Relaxed structures: Cu2C2N2SeS

In Cu2C2N2SeS, every S atom was replaced by O or Te. Each began in the structure of Cu2C2N2SeS, and the atoms and the lattice relaxed within its symmetry.

Cu2C2N2SeS (P3m1), relaxed in r2SCAN (VASP):
{"group": "P3m1", "cell": {"a": 3.906, "c": 22.127}, "sites": [["C", "1b", "1/3", "2/3", 0.1329], ["C", "1b", "1/3", "2/3", 0.6443], ["C", "1c", "2/3", "1/3", 0.3886], ["C", "1c", "2/3", "1/3", 0.8888], ["Cu", "1b", "1/3", "2/3", 0.5068], ["Cu", "1b", "1/3", "2/3", 0.9946], ["Cu", "1c", "2/3", "1/3", 0.2511], ["Cu", "1c", "2/3", "1/3", 0.7506], ["N", "1b", "1/3", "2/3", 0.0801], ["N", "1b", "1/3", "2/3", 0.5915], ["N", "1c", "2/3", "1/3", 0.3358], ["N", "1c", "2/3", "1/3", 0.836], ["S", "1b", "1/3", "2/3", 0.7192], ["S", "1c", "2/3", "1/3", 0.9637], ["Se", "1b", "1/3", "2/3", 0.2152], ["Se", "1c", "2/3", "1/3", 0.4709]]}

Cu2C2N2SeS (P3m1), relaxed in PBEsol (VASP):
{"group": "P3m1", "cell": {"a": 3.882, "c": 22.029}, "sites": [["C", "1b", "1/3", "2/3", 0.1329], ["C", "1b", "1/3", "2/3", 0.6444], ["C", "1c", "2/3", "1/3", 0.3886], ["C", "1c", "2/3", "1/3", 0.8887], ["Cu", "1b", "1/3", "2/3", 0.5069], ["Cu", "1b", "1/3", "2/3", 0.9946], ["Cu", "1c", "2/3", "1/3", 0.2512], ["Cu", "1c", "2/3", "1/3", 0.7504], ["N", "1b", "1/3", "2/3", 0.0796], ["N", "1b", "1/3", "2/3", 0.5911], ["N", "1c", "2/3", "1/3", 0.3354], ["N", "1c", "2/3", "1/3", 0.8354], ["S", "1b", "1/3", "2/3", 0.7198], ["S", "1c", "2/3", "1/3", 0.9641], ["Se", "1b", "1/3", "2/3", 0.2158], ["Se", "1c", "2/3", "1/3", 0.4715]]}

Cu2C2N2SeS (P3m1), relaxed in vdW-DF3-opt1 (Quantum ESPRESSO):
{"group": "P3m1", "cell": {"a": 3.861, "c": 22.141}, "sites": [["C", "1b", "1/3", "2/3", 0.1326], ["C", "1b", "1/3", "2/3", 0.6444], ["C", "1c", "2/3", "1/3", 0.3885], ["C", "1c", "2/3", "1/3", 0.8885], ["Cu", "1b", "1/3", "2/3", 0.5074], ["Cu", "1b", "1/3", "2/3", 0.9947], ["Cu", "1c", "2/3", "1/3", 0.2515], ["Cu", "1c", "2/3", "1/3", 0.7506], ["N", "1b", "1/3", "2/3", 0.0796], ["N", "1b", "1/3", "2/3", 0.5913], ["N", "1c", "2/3", "1/3", 0.3354], ["N", "1c", "2/3", "1/3", 0.8354], ["S", "1b", "1/3", "2/3", 0.7198], ["S", "1c", "2/3", "1/3", 0.964], ["Se", "1b", "1/3", "2/3", 0.2153], ["Se", "1c", "2/3", "1/3", 0.4712]]}

Cu2C2N2SeO (P3m1), unstable to distortion according to a learned potential, relaxed in PBEsol (VASP):
{"group": "P3m1", "cell": {"a": 3.799, "c": 21.653}, "sites": [["C", "1b", "1/3", "2/3", 0.1284], ["C", "1b", "1/3", "2/3", 0.6536], ["C", "1c", "2/3", "1/3", 0.3908], ["C", "1c", "2/3", "1/3", 0.8915], ["Cu", "1b", "1/3", "2/3", 0.5132], ["Cu", "1b", "1/3", "2/3", 0.9911], ["Cu", "1c", "2/3", "1/3", 0.2514], ["Cu", "1c", "2/3", "1/3", 0.7538], ["N", "1b", "1/3", "2/3", 0.0741], ["N", "1b", "1/3", "2/3", 0.5993], ["N", "1c", "2/3", "1/3", 0.3366], ["N", "1c", "2/3", "1/3", 0.8372], ["O", "1b", "1/3", "2/3", 0.7118], ["O", "1c", "2/3", "1/3", 0.9498], ["Se", "1b", "1/3", "2/3", 0.2125], ["Se", "1c", "2/3", "1/3", 0.475]]}

Cu2C2N2TeSe (P3m1), relaxed in PBEsol (VASP):
{"group": "P3m1", "cell": {"a": 4.151, "c": 22.691}, "sites": [["C", "1b", "1/3", "2/3", 0.1429], ["C", "1b", "1/3", "2/3", 0.6285], ["C", "1c", "2/3", "1/3", 0.3857], ["C", "1c", "2/3", "1/3", 0.8857], ["Cu", "1b", "1/3", "2/3", 0.0089], ["Cu", "1b", "1/3", "2/3", 0.4945], ["Cu", "1c", "2/3", "1/3", 0.2516], ["Cu", "1c", "2/3", "1/3", 0.7518], ["N", "1b", "1/3", "2/3", 0.0912], ["N", "1b", "1/3", "2/3", 0.5769], ["N", "1c", "2/3", "1/3", 0.334], ["N", "1c", "2/3", "1/3", 0.834], ["Se", "1b", "1/3", "2/3", 0.2235], ["Se", "1c", "2/3", "1/3", 0.4663], ["Te", "1b", "1/3", "2/3", 0.7187], ["Te", "1c", "2/3", "1/3", 0.9759]]}

Cu2C2N2TeSe (P3m1), relaxed in vdW-DF3-opt1 (Quantum ESPRESSO):
{"group": "P3m1", "cell": {"a": 4.143, "c": 22.83}, "sites": [["C", "1b", "1/3", "2/3", 0.1435], ["C", "1b", "1/3", "2/3", 0.6274], ["C", "1c", "2/3", "1/3", 0.3855], ["C", "1c", "2/3", "1/3", 0.8855], ["Cu", "1b", "1/3", "2/3", 0.0102], ["Cu", "1b", "1/3", "2/3", 0.4938], ["Cu", "1c", "2/3", "1/3", 0.2517], ["Cu", "1c", "2/3", "1/3", 0.7522], ["N", "1b", "1/3", "2/3", 0.0921], ["N", "1b", "1/3", "2/3", 0.576], ["N", "1c", "2/3", "1/3", 0.3341], ["N", "1c", "2/3", "1/3", 0.834], ["Se", "1b", "1/3", "2/3", 0.2238], ["Se", "1c", "2/3", "1/3", 0.4658], ["Te", "1b", "1/3", "2/3", 0.7182], ["Te", "1c", "2/3", "1/3", 0.9762]]}
